Relaxed structures: Hf4Co2NiPt

Hydrostatic pressure was applied to Hf4Co2NiPt. The atoms and the lattice relaxed at each pressure.

Hf4Co2NiPt (Pm), relaxed in r2SCAN (VASP):
{"group": "Pm", "cell": {"a": 5.188, "b": 4.118, "c": 6.48, "beta": 108.68}, "sites": [["Co", "1a", 0.6866, 0, 0.2992], ["Co", "1b", 0.3287, 0.5, 0.7089], ["Hf", "1a", 0.2096, 0, 0.438], ["Hf", "1a", 0.2179, 0, 0.9167], ["Hf", "1b", 0.7732, 0.5, 0.0666], ["Hf", "1b", 0.7895, 0.5, 0.574], ["Ni", "1a", 0.6682, 0, 0.7901], ["Pt", "1b", 0.3262, 0.5, 0.2065]]}

Hf4Co2NiPt (Pm), relaxed in PBEsol (VASP):
{"group": "Pm", "cell": {"a": 5.147, "b": 4.087, "c": 6.475, "beta": 108.74}, "sites": [["Co", "1a", 0.6856, 0, 0.299], ["Co", "1b", 0.329, 0.5, 0.7091], ["Hf", "1a", 0.2089, 0, 0.4376], ["Hf", "1a", 0.2167, 0, 0.9171], ["Hf", "1b", 0.7741, 0.5, 0.0664], ["Hf", "1b", 0.7902, 0.5, 0.5741], ["Ni", "1a", 0.6682, 0, 0.7896], ["Pt", "1b", 0.3273, 0.5, 0.207]]}

Hf4Co2NiPt (Pm), at 5 GPa, relaxed in r2SCAN (VASP):
{"group": "Pm", "cell": {"a": 5.149, "b": 4.09, "c": 6.396, "beta": 108.64}, "sites": [["Co", "1a", 0.6865, 0, 0.2997], ["Co", "1b", 0.3288, 0.5, 0.7083], ["Hf", "1a", 0.2091, 0, 0.4377], ["Hf", "1a", 0.217, 0, 0.9163], ["Hf", "1b", 0.7732, 0.5, 0.0665], ["Hf", "1b", 0.7906, 0.5, 0.5748], ["Ni", "1a", 0.6693, 0, 0.7902], ["Pt", "1b", 0.3255, 0.5, 0.2065]]}

Hf4Co2NiPt (Pm), at 5 GPa, relaxed in PBEsol (VASP):
{"group": "Pm", "cell": {"a": 5.106, "b": 4.061, "c": 6.39, "beta": 108.67}, "sites": [["Co", "1a", 0.6855, 0, 0.2994], ["Co", "1b", 0.329, 0.5, 0.7085], ["Hf", "1a", 0.2084, 0, 0.4375], ["Hf", "1a", 0.2159, 0, 0.9169], ["Hf", "1b", 0.7741, 0.5, 0.0662], ["Hf", "1b", 0.7914, 0.5, 0.5747], ["Ni", "1a", 0.6691, 0, 0.7895], ["Pt", "1b", 0.3266, 0.5, 0.2072]]}

Hf4Co2NiPt (Pm), at 10 GPa, relaxed in r2SCAN (VASP):
{"group": "Pm", "cell": {"a": 5.114, "b": 4.069, "c": 6.316, "beta": 108.64}, "sites": [["Co", "1a", 0.6863, 0, 0.3001], ["Co", "1b", 0.329, 0.5, 0.7076], ["Hf", "1a", 0.2085, 0, 0.4373], ["Hf", "1a", 0.2165, 0, 0.9161], ["Hf", "1b", 0.7731, 0.5, 0.0666], ["Hf", "1b", 0.7917, 0.5, 0.5755], ["Ni", "1a", 0.6702, 0, 0.7903], ["Pt", "1b", 0.3248, 0.5, 0.2065]]}

Hf4Co2NiPt (Pm), at 10 GPa, relaxed in PBEsol (VASP):
{"group": "Pm", "cell": {"a": 5.071, "b": 4.038, "c": 6.314, "beta": 108.63}, "sites": [["Co", "1a", 0.6854, 0, 0.2998], ["Co", "1b", 0.3292, 0.5, 0.708], ["Hf", "1a", 0.2078, 0, 0.4372], ["Hf", "1a", 0.2152, 0, 0.9167], ["Hf", "1b", 0.774, 0.5, 0.0661], ["Hf", "1b", 0.7925, 0.5, 0.5753], ["Ni", "1a", 0.6699, 0, 0.7895], ["Pt", "1b", 0.326, 0.5, 0.2073]]}

Hf4Co2NiPt (Pm), at 20 GPa, relaxed in r2SCAN (VASP):
{"group": "Pm", "cell": {"a": 5.065, "b": 4.041, "c": 6.157, "beta": 108.97}, "sites": [["Co", "1a", 0.6854, 0, 0.3022], ["Co", "1b", 0.3302, 0.5, 0.7057], ["Hf", "1a", 0.2069, 0, 0.4352], ["Hf", "1a", 0.2161, 0, 0.9147], ["Hf", "1b", 0.7723, 0.5, 0.0678], ["Hf", "1b", 0.7944, 0.5, 0.5779], ["Ni", "1a", 0.6718, 0, 0.7909], ["Pt", "1b", 0.3229, 0.5, 0.2057]]}

Hf4Co2NiPt (Pm), at 20 GPa, relaxed in PBEsol (VASP):
{"group": "Pm", "cell": {"a": 5.013, "b": 4.006, "c": 6.171, "beta": 108.68}, "sites": [["Co", "1a", 0.6849, 0, 0.3009], ["Co", "1b", 0.3299, 0.5, 0.7068], ["Hf", "1a", 0.2065, 0, 0.4363], ["Hf", "1a", 0.2145, 0, 0.916], ["Hf", "1b", 0.7737, 0.5, 0.0664], ["Hf", "1b", 0.7947, 0.5, 0.5768], ["Ni", "1a", 0.6711, 0, 0.7897], ["Pt", "1b", 0.3248, 0.5, 0.2072]]}
